VPd2Au (R-3m)

VPd2Au was modelled from VPd2Au (P4/mmm) by relaxing it anew from a structure of space group R-3m.

Method
We optimised the atoms and lattice with plane-wave r2SCAN in our DFT code, keeping the symmetry. For comparison we relaxed it with the hybrid HSE06 (our DFT code) and PBEsol (our DFT code).

Computing times, on virtual CPUs of a shared Intel Xeon server
Method | k-points | One run
r2SCAN (our DFT code) | 16×16×16 | 3.1 min on 1 CPU
r2SCAN (VASP) | 16×16×16 | not given
PBEsol (our DFT code) | 16×16×16 | 2.4 min on 1 CPU
MS-B86bl (VASP) | 16×16×16 | not given
SCAN (VASP) | 16×16×16 | not given
HSE06 (our DFT code) | 13×13×13 | 53 s on 16 CPUs
HISS (our DFT code) | 13×13×13 | 38 s on 16 CPUs
RPA@r2SCAN (VASP) | n/a | not given
One run is the wall time to compute the 4-atom cell from scratch, at fixed geometry with those k-points, plus any analysis of its bands, orbitals and charges, which differs between methods. The RPA's time for a cell covers about twenty starts of its program, on the primitive cell and several k-meshes, which count as one run.

The Fermi velocity is from interpolated bands, which at times puts it 10 to 20% too low. HSE06 tends to make a metal's bands too wide and its moments too large, so a GGA is often nearer to measurement. The density of states is a broadened average over interpolated bands, and can be 20% or more from the value at the Fermi level itself.

Structure
The crystal is trigonal (R-3m). Its primitive cell in POSCAR format:
VPd2Au
1.0
-2.7804 0 0
1.3902 -2.4079 0
1.3902 0.8026 9.0518
V Pd Au
1 2 1
Direct
0 0 0
0.5138 0.2569 0.7707
0.4862 0.7431 0.2293
0 0.5 0.5

Properties
Property | Method and value
Formation energy (eV/atom) | r2SCAN gives −0.150, HSE06 gives −0.170, PBEsol gives −0.156
Volume per atom (Å³) | r2SCAN gives 15.15, HSE06 gives 15.04, PBEsol gives 14.78
Density of states at E_F (states/eV per atom) | r2SCAN gives 0.86, HSE06 gives 0.68, PBEsol gives 0.88
Mean Fermi velocity (10⁵ m/s) | r2SCAN gives 4.3, HSE06 gives 5.4, PBEsol gives 4.2

It has no band gap in r2SCAN, and the states at the Fermi level are mainly V d and Pd d. It has none in HSE06 or HISS either.

Stability
At 0 K, the machine-learned potential SevenNet-0 finds it unstable, with imaginary vibration in a supercell of 64 atoms (down to 62i cm⁻¹). In r2SCAN another structure, of space group Cmcm, lies 73 meV/atom lower. The RPA's numerical error is about 5 meV per atom in a crystal with a clear gap and 15 in one without, or at times three times that, so it doesn't resolve smaller differences. In RPA@r2SCAN (VASP), at the r2SCAN geometry, this crystal's formation energy from the elements is −0.167 eV/atom, and another structure, of space group P4/mmm, lies 62 meV/atom lower.